Relaxed structures: CoNi3Si8

In CoNi3Si8, one Ni atom in 6 (site 1 of 2) was replaced by Ag or Au. All runs used one cell of 24 atoms, in which the atoms and the lattice relaxed.

CoNi3Si8 (Cmmm), relaxed in optB88-vdW (SIESTA):
{"group": "Cmmm", "cell": {"a": 7.728, "b": 10.905, "c": 3.863}, "sites": [["Co", "2b", 0, 0.5, 0], ["Ni", "2a", 0, 0, 0], ["Ni", "4f", 0.25, 0.25, 0.5], ["Si", "4j", 0, 0.1261, 0.5], ["Si", "4j", 0, 0.378, 0.5], ["Si", "8p", 0.2459, 0.376, 0]]}

Ag substituting for Ni (site 1 of 2) in CoNi3Si8 (Cmmm), 1 in 6, relaxed in PBE (VASP):
{"group": "Immm", "cell": {"a": 7.78, "b": 7.797, "c": 10.912}, "sites": [["Ag", "2a", 0, 0, 0], ["Co", "2c", 0, 0, 0.5], ["Co", "2d", 0, 0.5, 0], ["Ni", "2b", 0, 0.5, 0.5], ["Ni", "8k", 0.25, 0.25, 0.25], ["Si", "8l", 0, 0.2442, 0.3767], ["Si", "8l", 0, 0.2678, 0.1306], ["Si", "8m", 0.2355, 0.5, 0.3668], ["Si", "8m", 0.2482, 0, 0.3788]]}

Ag substituting for Ni (site 1 of 2) in CoNi3Si8 (Cmmm), 1 in 6, relaxed in optB88-vdW (SIESTA):
{"group": "Immm", "cell": {"a": 7.87, "b": 7.89, "c": 11.009}, "sites": [["Ag", "2a", 0, 0, 0], ["Co", "2c", 0, 0, 0.5], ["Co", "2d", 0, 0.5, 0], ["Ni", "2b", 0, 0.5, 0.5], ["Ni", "8k", 0.25, 0.25, 0.25], ["Si", "8l", 0, 0.2438, 0.3768], ["Si", "8l", 0, 0.2684, 0.1307], ["Si", "8m", 0.235, 0.5, 0.3666], ["Si", "8m", 0.2479, 0, 0.3789]]}

Au substituting for Ni (site 1 of 2) in CoNi3Si8 (Cmmm), 1 in 6, relaxed in PBE (VASP):
{"group": "Immm", "cell": {"a": 7.776, "b": 7.801, "c": 10.906}, "sites": [["Au", "2a", 0, 0, 0], ["Co", "2c", 0, 0, 0.5], ["Co", "2d", 0, 0.5, 0], ["Ni", "2b", 0, 0.5, 0.5], ["Ni", "8k", 0.25, 0.25, 0.25], ["Si", "8l", 0, 0.2442, 0.3767], ["Si", "8l", 0, 0.2681, 0.1305], ["Si", "8m", 0.2352, 0.5, 0.3665], ["Si", "8m", 0.2483, 0, 0.3787]]}

Au substituting for Ni (site 1 of 2) in CoNi3Si8 (Cmmm), 1 in 6, relaxed in optB88-vdW (SIESTA):
{"group": "Immm", "cell": {"a": 7.867, "b": 7.89, "c": 11.003}, "sites": [["Au", "2a", 0, 0, 0], ["Co", "2c", 0, 0, 0.5], ["Co", "2d", 0, 0.5, 0], ["Ni", "2b", 0, 0.5, 0.5], ["Ni", "8k", 0.25, 0.25, 0.25], ["Si", "8l", 0, 0.2438, 0.3767], ["Si", "8l", 0, 0.2688, 0.1308], ["Si", "8m", 0.2346, 0.5, 0.3663], ["Si", "8m", 0.248, 0, 0.3789]]}
